Relaxed structures: Zn6S5Se

In Zn6S5Se, every Zn atom was replaced by Cd or Hg. Each began in the structure of Zn6S5Se, and the atoms and the lattice relaxed within its symmetry.

Hg6S5Se (R3m), relaxed in PBEsol:
{"group": "R3m", "cell": {"a": 4.183, "c": 61.564}, "sites": [["Hg", "3a", 0, 0, 0.0004], ["Hg", "3a", 0, 0, 0.1647], ["Hg", "3a", 0, 0, 0.2789], ["Hg", "3a", 0, 0, 0.3885], ["Hg", "3a", 0, 0, 0.5578], ["Hg", "3a", 0, 0, 0.7766], ["S", "3a", 0, 0, 0.0418], ["S", "3a", 0, 0, 0.3203], ["S", "3a", 0, 0, 0.4299], ["S", "3a", 0, 0, 0.5989], ["S", "3a", 0, 0, 0.818], ["Se", "3a", 0, 0, 0.2078]]}
